Relaxed structures: Cs2TlBiBr6

Biaxial strain was applied to Cs2TlBiBr6 in the (001) plane. Positive strain is tensile. The atoms and the rest of the lattice relaxed, so that the only stress is the imposed one.

Cs2TlBiBr6 (Fm-3m), -1.5% biaxial strain in the (001) plane, relaxed in PBE (VASP):
{"group": "I4/mmm", "cell": {"a": 8.425, "c": 12.148}, "sites": [["Bi", "2a", 0, 0, 0], ["Br", "4e", 0, 0, 0.2373], ["Br", "8h", 0.2397, 0.2397, 0], ["Cs", "4d", 0, 0.5, 0.25], ["Tl", "2b", 0, 0, 0.5]]}

Cs2TlBiBr6 (Fm-3m), -2.25% biaxial strain in the (001) plane, relaxed in PBE (VASP):
{"group": "I4/mmm", "cell": {"a": 8.361, "c": 12.176}, "sites": [["Bi", "2a", 0, 0, 0], ["Br", "4e", 0, 0, 0.2371], ["Br", "8h", 0.2406, 0.2406, 0], ["Cs", "4d", 0, 0.5, 0.25], ["Tl", "2b", 0, 0, 0.5]]}

Cs2TlBiBr6 (Fm-3m), -2.25% biaxial strain in the (001) plane, other dimensions held, relaxed in PBE (VASP):
{"group": "I4/mmm", "cell": {"a": 8.361, "c": 12.093}, "sites": [["Bi", "2a", 0, 0, 0], ["Br", "4e", 0, 0, 0.238], ["Br", "8h", 0.2406, 0.2406, 0], ["Cs", "4d", 0, 0.5, 0.25], ["Tl", "2b", 0, 0, 0.5]]}
